Orthorhombic NaBCl4 from first principles

This crystal was derived from NaBF4 (Cmcm) by replacing F by Cl.

How was it computed?
VASP relaxed the cell in PBEsol, with PBE PAW potentials (B, Na_pv, Cl), a 520 eV cutoff, Gaussian smearing of 0.02 eV. That geometry also served for the hybrid HSE06@PBE (GPAW) and r2SCAN+D3(BJ) (GPAW). A copy was also relaxed with the machine-learned potential PET-MAD-S 1.6.

Computing times, on virtual CPUs of a shared server
Method | k-points | One run
PBEsol (VASP) | 5×5×3 | not given
r2SCAN+D3(BJ) (GPAW) | 5×5×3 | 4.7 min on 4 CPUs
HSE06@PBE (GPAW) | 3×3×2 | 91 s on 4 CPUs
PET-MAD-S 1.6 | n/a | under 1 s on 1 CPU
One run is the wall time to compute the 12-atom cell from scratch, at fixed geometry with those k-points, plus any analysis of its bands, orbitals and charges, which differs between methods.

A machine-learned potential finds that this structure, once disturbed, distorts and gains at least 5 meV per atom.

Where are the atoms?
Orthorhombic, Cmcm (No. 63), with a = 8.839 Å, b = 7.137 Å, c = 9.186 Å
B 4c (0, 0.149, 3/4)
Cl 8f (0, 0.697, 0.087), 8g (0.170, 0.003, 1/4)
Na 4c (0, 0.347, 1/4)

Na has 8 Cl at 2.88 to 3.12 Å; B has 4 Cl at 1.85 to 1.86 Å.

What does the calculation predict?
Band gap (eV): PBEsol gives 5.45, HSE06@PBE gives 6.95, r2SCAN+D3(BJ) gives 6.33
Formation energy (eV/atom): PBEsol gives −1.279, PET-MAD-S 1.6 gives −1.435
Volume per atom (Å³): PBEsol gives 24.15, PET-MAD-S 1.6 gives 23.92
Bulk modulus (GPa): PET-MAD-S 1.6 gives 12
Harmonic-mean electron mass (m_e): PBEsol gives 0.454
Highest TO phonon at Γ (cm⁻¹): PBEsol gives 685, PET-MAD-S 1.6 gives 684

In PBEsol the gap is indirect; the valence edge is mainly Cl p; the conduction edge is mainly Cl s and Na s.

What is known of its stability?
At 0 K, PBEsol finds a vibration that is very soft or unstable.